Relaxed structures: LaNiAl

In LaNiAl, every Al atom was replaced by Zn, Ga or Sn. Each began in the structure of LaNiAl, and the atoms and the lattice relaxed within its symmetry.

LaNiAl (P4/nmm), relaxed in optB88-vdW (VASP):
{"group": "P4/nmm", "origin": 2, "cell": {"a": 4.237, "c": 6.665}, "sites": [["Al", "2a", 0.25, 0.75, 0], ["La", "2c", 0.25, 0.25, 0.6326], ["Ni", "2c", 0.25, 0.25, 0.1912]]}

LaNiZn (P4/nmm), relaxed in optB88-vdW (VASP):
{"group": "P4/nmm", "origin": 2, "cell": {"a": 4.003, "c": 7.636}, "sites": [["La", "2c", 0.25, 0.25, 0.6746], ["Ni", "2c", 0.25, 0.25, 0.2228], ["Zn", "2a", 0.25, 0.75, 0]]}

LaNiGa (P4/nmm), relaxed in optB88-vdW (VASP):
{"group": "P4/nmm", "origin": 2, "cell": {"a": 4.32, "c": 6.469}, "sites": [["Ga", "2a", 0.25, 0.75, 0], ["La", "2c", 0.25, 0.25, 0.6411], ["Ni", "2c", 0.25, 0.25, 0.1928]]}

LaNiSn (P4/nmm), relaxed in optB88-vdW (VASP):
{"group": "P4/nmm", "origin": 2, "cell": {"a": 4.519, "c": 6.817}, "sites": [["La", "2c", 0.25, 0.25, 0.6372], ["Ni", "2c", 0.25, 0.25, 0.2131], ["Sn", "2a", 0.25, 0.75, 0]]}

LaNiZn (P4/nmm), held on the lattice of LaNiAl, relaxed in PBEsol (our DFT code):
{"group": "P4/nmm", "origin": 2, "cell": {"a": 4.206, "c": 6.479}, "sites": [["La", "2c", 0.25, 0.25, 0.6519], ["Ni", "2c", 0.25, 0.25, 0.214], ["Zn", "2a", 0.25, 0.75, 0]]}

LaNiZn (P4/nmm), held on the lattice of LaNiAl, relaxed in optB88-vdW (VASP) (doubtful: a control may not isolate what it is meant to, or may not be quite as described):
{"group": "P4/nmm", "origin": 2, "cell": {"a": 4.198, "c": 6.81}, "sites": [["La", "2c", 0.25, 0.25, 0.6644], ["Ni", "2c", 0.25, 0.25, 0.2273], ["Zn", "2a", 0.25, 0.75, 0]]}
